Relaxed structures: In3GaPAs3

In In3GaPAs3, every P atom was replaced by N or Sb. Each began in the structure of In3GaPAs3, and the atoms and the lattice relaxed within its symmetry.

In3GaPAs3 (R3m), relaxed in BLYP (SIESTA):
{"group": "R3m", "cell": {"a": 4.364, "c": 42.834}, "sites": [["As", "3a", 0, 0, 0.2459], ["As", "3a", 0, 0, 0.7517], ["As", "3a", 0, 0, 0.9988], ["Ga", "3a", 0, 0, 0.1863], ["In", "3a", 0, 0, 0.4411], ["In", "3a", 0, 0, 0.6881], ["In", "3a", 0, 0, 0.9351], ["P", "3a", 0, 0, 0.503]]}

In3GaNAs3 (R3m), unstable to distortion according to a learned potential, relaxed in BLYP (SIESTA):
{"group": "R3m", "cell": {"a": 4.254, "c": 41.585}, "sites": [["As", "3a", 0, 0, 0.242], ["As", "3a", 0, 0, 0.7554], ["As", "3a", 0, 0, 0.9985], ["Ga", "3a", 0, 0, 0.1804], ["In", "3a", 0, 0, 0.4485], ["In", "3a", 0, 0, 0.6905], ["In", "3a", 0, 0, 0.933], ["N", "3a", 0, 0, 0.5016]]}

In3GaSbAs3 (R3m), relaxed in BLYP (SIESTA):
{"group": "R3m", "cell": {"a": 4.487, "c": 43.943}, "sites": [["As", "3a", 0, 0, 0.0011], ["As", "3a", 0, 0, 0.2512], ["As", "3a", 0, 0, 0.751], ["Ga", "3a", 0, 0, 0.8091], ["In", "3a", 0, 0, 0.0634], ["In", "3a", 0, 0, 0.3137], ["In", "3a", 0, 0, 0.5637], ["Sb", "3a", 0, 0, 0.4968]]}
